Relaxed structures: Te

In pure Te, every Te atom was replaced by S or Se. Each began in the structure of Te, and the atoms and the lattice relaxed within its symmetry.

Te (C2/m), unstable to distortion according to a learned potential, relaxed in PBE (VASP):
{"group": "C2/m", "cell": {"a": 7.659, "b": 4.418, "c": 5.847, "beta": 90.31}, "sites": [["Te", "2a", 0, 0, 0], ["Te", "4i", 0.1847, 0.5, 0.6641]]}

Te (C2/m), unstable to distortion according to a learned potential, relaxed in revPBE (our DFT code):
{"group": "C2/m", "cell": {"a": 7.775, "b": 4.42, "c": 5.903, "beta": 90.75}, "sites": [["Te", "2a", 0, 0, 0], ["Te", "4i", 0.1884, 0.5, 0.6625]]}

Te (C2/m), unstable to distortion according to a learned potential, relaxed in MS2 (VASP):
{"group": "C2/m", "cell": {"a": 7.37, "b": 4.219, "c": 5.955, "beta": 90.31}, "sites": [["Te", "2a", 0, 0, 0], ["Te", "4i", 0.1842, 0.5, 0.6635]]}

S (C2/m), unstable to distortion according to a learned potential, relaxed in PBE (VASP):
{"group": "C2/m", "cell": {"a": 7.224, "b": 3.573, "c": 4.856, "beta": 103.27}, "sites": [["S", "2a", 0, 0, 0], ["S", "4i", 0.2346, 0.5, 0.6338]]}

S (C2/m), unstable to distortion according to a learned potential, relaxed in MS2 (VASP):
{"group": "C2/m", "cell": {"a": 7.045, "b": 3.517, "c": 4.73, "beta": 101.01}, "sites": [["S", "2a", 0, 0, 0], ["S", "4i", 0.2254, 0.5, 0.6317]]}

Se (C2/m), unstable to distortion according to a learned potential, relaxed in PBE (VASP):
{"group": "C2/m", "cell": {"a": 6.946, "b": 3.872, "c": 5.178, "beta": 91.88}, "sites": [["Se", "2a", 0, 0, 0], ["Se", "4i", 0.1954, 0.5, 0.6576]]}

Se (C2/m), unstable to distortion according to a learned potential, relaxed in revPBE (our DFT code):
{"group": "C2/m", "cell": {"a": 7.068, "b": 3.891, "c": 5.208, "beta": 92.45}, "sites": [["Se", "2a", 0, 0, 0], ["Se", "4i", 0.1987, 0.5, 0.6559]]}

Se (C2/m), unstable to distortion according to a learned potential, relaxed in MS2 (VASP):
{"group": "C2/m", "cell": {"a": 6.861, "b": 3.751, "c": 5.244, "beta": 92.7}, "sites": [["Se", "2a", 0, 0, 0], ["Se", "4i", 0.2012, 0.5, 0.6538]]}
